Relaxed structures: Hf2ZrSe3Te3

Sheets with different numbers of layers were taken from layered Hf2ZrSe3Te3, stacked as in the bulk. Each sheet stands free in vacuum, and its atoms and in-plane lattice relaxed.

Hf2ZrSe3Te3 (Cm), relaxed in PBE+D3(BJ) (VASP):
{"group": "Cm", "cell": {"a": 14.462, "b": 3.765, "c": 9.143, "beta": 106.59}, "sites": [["Hf", "2a", 0.3367, 0, 0.6771], ["Hf", "2a", 0.496, 0.5, 0.9987], ["Se", "2a", 0.0254, 0.5, 0.8083], ["Se", "2a", 0.3072, 0.5, 0.8642], ["Se", "2a", 0.4711, 0, 0.1912], ["Te", "2a", 0.1292, 0, 0.5496], ["Te", "2a", 0.2032, 0, 0.1194], ["Te", "2a", 0.3701, 0.5, 0.4603], ["Zr", "2a", 0.1612, 0.5, 0.3311]]}

Hf2ZrSe3Te3 (Cm), relaxed in r2SCAN+rVV10 (VASP):
{"group": "Cm", "cell": {"a": 14.849, "b": 3.859, "c": 9.283, "beta": 106.85}, "sites": [["Hf", "2a", 0.3367, 0, 0.6776], ["Hf", "2a", 0.4959, 0.5, 0.9983], ["Se", "2a", 0.0202, 0.5, 0.8117], ["Se", "2a", 0.3123, 0.5, 0.861], ["Se", "2a", 0.4757, 0, 0.1868], ["Te", "2a", 0.1341, 0, 0.5466], ["Te", "2a", 0.1977, 0, 0.1216], ["Te", "2a", 0.3658, 0.5, 0.4649], ["Zr", "2a", 0.1615, 0.5, 0.3314]]}

Hf2ZrSe3Te3 (Cm), relaxed in optB88-vdW (CP2K):
{"group": "Cm", "cell": {"a": 14.978, "b": 3.867, "c": 9.328, "beta": 107.03}, "sites": [["Hf", "2a", 0.3367, 0, 0.6776], ["Hf", "2a", 0.4962, 0.5, 0.9986], ["Se", "2a", 0.0203, 0.5, 0.8106], ["Se", "2a", 0.3124, 0.5, 0.8622], ["Se", "2a", 0.4756, 0, 0.1878], ["Te", "2a", 0.134, 0, 0.5473], ["Te", "2a", 0.1978, 0, 0.1207], ["Te", "2a", 0.3657, 0.5, 0.4639], ["Zr", "2a", 0.1613, 0.5, 0.3313]]}

A sheet of Hf2ZrSe3Te3 (Cm), 1 layer, relaxed in PBE+D3(BJ) (VASP):
9
Lattice="3.7816 0 0 -1.8908 9.9727 0 0 0 16.6993" pbc="T T F"
Te 0 4.427 6.548
Te 1.891 7.814 6.497
Se 1.891 1.097 6.794
Hf 0 0.037 8.377
Hf 1.891 3.233 8.372
Zr 0 6.695 8.39
Se 0 2.198 9.929
Se 0 8.908 9.911
Te 1.891 5.481 10.205

A sheet of Hf2ZrSe3Te3 (Cm), 1 layer, relaxed in optB88-vdW (CP2K):
9
Lattice="3.8582 0 0 -1.9291 10.1039 0 0 0 16.6993" pbc="T T F"
Te 1.929 7.919 6.511
Te 0 4.464 6.568
Se 1.929 1.114 6.818
Hf 0 0.04 8.371
Hf 1.929 3.274 8.381
Zr 0 6.784 8.386
Se 0 2.221 9.913
Se 0 9.035 9.888
Te 1.929 5.565 10.19

A sheet of Hf2ZrSe3Te3 (Cm), 2 layers, relaxed in PBE+D3(BJ) (VASP):
18
Lattice="3.7727 0 0 -1.8863 9.9389 0 0 0 23.0958" pbc="T T F"
Te 0 4.416 6.526
Te 1.886 7.799 6.485
Se 1.886 1.09 6.79
Hf 0 0.04 8.38
Hf 1.886 3.226 8.353
Zr 0 6.676 8.381
Se 0 2.205 9.926
Se 0 8.877 9.919
Te 1.886 5.469 10.181
Te 1.886 1.216 12.907
Te 1.886 7.798 12.961
Se 0 4.473 13.186
Zr 0 0.118 14.797
Hf 1.886 3.417 14.774
Hf 0 6.603 14.775
Se 0 2.327 16.318
Se 1.886 5.566 16.335
Te 0 8.843 16.623

A sheet of Hf2ZrSe3Te3 (Cm), 2 layers, relaxed in r2SCAN+rVV10 (VASP):
18
Lattice="3.8576 0 0 -1.9288 10.0756 0 0 0 23.0958" pbc="T T F"
Te 0 4.434 6.494
Te 1.929 7.886 6.451
Se 1.929 1.081 6.761
Hf 0 0.023 8.298
Hf 1.929 3.245 8.279
Zr 0 6.746 8.297
Se 0 2.212 9.802
Se 0 8.99 9.792
Te 1.929 5.526 10.066
Te 1.929 1.261 13.024
Te 1.929 7.908 13.08
Se 0 4.555 13.316
Zr 0 0.141 14.874
Hf 1.929 3.49 14.852
Hf 0 6.714 14.859
Se 0 2.392 16.349
Se 1.929 5.666 16.368
Te 0 8.992 16.655

A sheet of Hf2ZrSe3Te3 (Cm), 2 layers, relaxed in optB88-vdW (CP2K):
18
Lattice="3.8618 0 0 -1.9309 10.1047 0 0 0 23.0958" pbc="T T F"
Te 0 4.425 6.449
Te 1.931 7.89 6.398
Se 1.931 1.071 6.713
Hf 1.931 3.235 8.262
Zr 0 6.744 8.27
Hf -1.931 10.103 8.269
Se 0 2.193 9.802
Se 0 8.995 9.786
Te 1.931 5.528 10.065
Te 1.931 1.287 13.024
Te 1.931 7.953 13.083
Se 0 4.59 13.319
Zr 0 0.162 14.898
Hf 1.931 3.515 14.877
Hf 0 6.752 14.886
Se 0 2.418 16.397
Se 1.931 5.699 16.416
Te 0 9.043 16.703
